Crystal record: CuInSnGeO6 (R3)

This crystal was built from CuInSn2O6 (R3; itself made from CdSnO3 by substitution) by replacing 50% of the Sn by Ge in an ordered pattern.

Structure relaxed by r2SCAN in the program VASP. Relaxed separately: PBE (VASP) and the machine-learned potential MACE-MPA-0.

Computing times, on virtual CPUs of a shared server
Method | k-points | One run
r2SCAN (VASP) | 8×8×8 | not given
r2SCAN (GPAW) | 8×8×8 | 7.2 min on 8 CPUs
PBE (VASP) | 8×8×8 | not given
SCAN (VASP) | 8×8×8 | not given
MACE-MPA-0 | n/a | under 1 s on 1 CPU
One run is the wall time to compute the 10-atom cell from scratch, at fixed geometry with those k-points, plus any analysis of its bands, orbitals and charges, which differs between methods.

The density of states is a broadened average over interpolated bands, and can be 20% or more from the value at the Fermi level itself. The orbitals' densities at the program's own Fermi level add up to more than the r2SCAN density of states. Two such values in three are over 10% too low, and some by half. A review of the runs doubts the density of states, as the average over energy may be centred away from the program's own Fermi level.

data_CuInSnGeO6
_symmetry_space_group_name_H-M 'R3'
_symmetry_Int_Tables_number 146
_cell_length_a 5.224
_cell_length_b 5.224
_cell_length_c 14.636
_cell_angle_alpha 90
_cell_angle_beta 90
_cell_angle_gamma 120
loop_
_atom_site_label
_atom_site_fract_x
_atom_site_fract_y
_atom_site_fract_z
O1 0.3322 0.2827 0.2481
O2 0.3715 0.0384 0.098
Cu1 0 0 0.601
In1 0 0 0.3595
Ge1 0 0 0.8466
Sn1 0 0 0.1546

Property | r2SCAN | PBE | MACE-MPA-0
Formation energy (eV/atom) | −1.549 | −1.324 | −1.473
Volume per atom (Å³) | 11.53 | 12.05 | 11.90
Bulk modulus (GPa) | n/a | n/a | 125
Density of states within 0.4 eV of E_F (states/eV per atom) | 0.11 | 0.15 | n/a

It has no band gap in r2SCAN.

At 0 K, MACE-MPA-0 finds no imaginary vibration in a supercell of 80 atoms. Its r2SCAN energy of mixing from CuInSn2O6 and CuInGe2O6 in the R3 structure is +37 meV/atom.